Orthorhombic Ti2Ni3 from first principles

Ti2Ni3 was derived from Ti2Pd3 (Cmcm) by replacing Pd by Pt, then replacing Pt by Ni.

Method
We optimised the atoms and lattice with plane-wave r2SCAN in our DFT code, keeping the symmetry. For comparison we relaxed it with the hybrid HSE06 (our DFT code) and PBEsol (our DFT code).

Computing times, on virtual CPUs of a shared AMD EPYC server
Method | k-points | One run
r2SCAN (our DFT code) | 7×7×7 | 60 s on 1 CPU
r2SCAN (VASP) | 7×7×7 | not given
PBEsol (our DFT code) | 7×7×7 | 40 s on 1 CPU
r2SCAN-L (VASP) | 7×7×7 | not given
r2SCAN (our DFT code, second run) | 7×7×7 | 33 s on 1 CPU
HSE06 (our DFT code) | 7×7×7 | 54 s on 8 CPUs
One run is the wall time to compute the 10-atom cell from scratch, at fixed geometry with those k-points, plus any analysis of its bands, orbitals and charges, which differs between methods.

The properties listed below are for a state with no moment on Ni. HSE06 tends to make a metal's bands too wide and its moments too large, so a GGA is often nearer to measurement. The density of states is a broadened average over interpolated bands, and can be 20% or more from the value at the Fermi level itself.

Structure
The crystal is orthorhombic (Cmcm). Its primitive cell in extended XYZ format, in Å:
10
Lattice="6.615 -2.22 0 6.615 2.22 0 0 0 4.2914" pbc="T T T"
Ti 8.06 -1.208 1.073
Ti 5.171 1.208 3.219
Ti 8.06 1.208 3.219
Ti 5.171 -1.208 1.073
Ni 6.615 0.882 1.073
Ni 6.615 -0.882 3.219
Ni 9.267 0.886 1.073
Ni 3.963 -0.886 3.219
Ni 9.267 -0.886 3.219
Ni 3.963 0.886 1.073

Stability
At 0 K, the machine-learned potential MACE-MPA-0 finds no imaginary vibration in a supercell of 20 atoms.

Properties
Property | Method and value
Formation energy (eV/atom) | r2SCAN gives −0.418, HSE06 gives −0.403, PBEsol gives −0.445
Volume per atom (Å³) | r2SCAN gives 12.60, HSE06 gives 12.58, PBEsol gives 12.42
Density of states within 0.4 eV of E_F (states/eV per atom) | r2SCAN gives 0.71, HSE06 gives 0.46, PBEsol gives 0.80

It has no band gap in r2SCAN, and the states at the Fermi level are mainly Ti d and Ni d. It has none in HSE06 either. The force field EAM has no result, as it relaxes the crystal to another structure.